Computed properties of La4Pt3AuGe8 (Cm)

This crystal was modelled from LaPtSn2 (P21/m) by replacing Sn by Ge, then replacing 25% of the Pt by Au in an ordered pattern.

The geometry is from r2SCAN (VASP, 500 eV cutoff) under symmetry constraints. Values from PBEsol (VASP) and the machine-learned potential PET-MAD-S 1.6 follow a separate relaxation.

Computing times, on virtual CPUs of a shared Intel Xeon server
Method | k-points | One run
r2SCAN (VASP) | 5×5×4 | 22 min on 16 CPUs
PBEsol (VASP) | 5×5×4 | 3.9 min on 12 CPUs
PET-MAD-S 1.6 | n/a | under 1 s on 1 CPU
One run is the wall time to compute the 16-atom cell from scratch, at fixed geometry with those k-points, plus any analysis of its bands, orbitals and charges, which differs between methods.

In a related crystal, the density of states within 0.4 eV of E_F still moved on a denser k-mesh. The density of states is a broadened average over interpolated bands, and can be 20% or more from the value at the Fermi level itself. The k-mesh alone changes the proportions of a cell here by 1.0%, so axial ratios and single lattice constants are uncertain by about that much.

data_La4Pt3AuGe8
_symmetry_space_group_name_H-M 'Cm'
_symmetry_Int_Tables_number 8
_cell_length_a 8.902
_cell_length_b 8.891
_cell_length_c 8.955
_cell_angle_alpha 90
_cell_angle_beta 104.39
_cell_angle_gamma 90
loop_
_atom_site_label
_atom_site_fract_x
_atom_site_fract_y
_atom_site_fract_z
Ge1 0.8573 0 0.9379
Ge2 0.3577 0 0.9284
Ge3 0.394 0.2475 0.0734
Ge4 0.4932 0 0.4978
Ge5 0.0051 0 0.4961
Ge6 0.2492 0.2448 0.4963
La1 0.6793 0 0.2171
La2 0.1778 0 0.2124
La3 0.0703 0.2504 0.7805
Au1 0.788 0 0.6494
Pt1 0.2854 0 0.6448
Pt2 0.4646 0.2493 0.3578

At 0 K, PET-MAD-S 1.6 finds no imaginary vibration in a supercell of 64 atoms. Its r2SCAN energy of mixing from LaPtGe2 and LaAuGe2 in the Cmcm structure is −3 meV/atom.

Method | Formation energy (eV/atom) | Volume per atom (Å³) | Bulk modulus (GPa) | Density of states within 0.4 eV of E_F (states/eV per atom)
r2SCAN | −0.952 | 21.45 | n/a | 0.34
PBEsol | −0.912 | 20.92 | n/a | 0.36
PET-MAD-S 1.6 | −0.910 | 21.45 | 83 | n/a

It has no band gap in r2SCAN.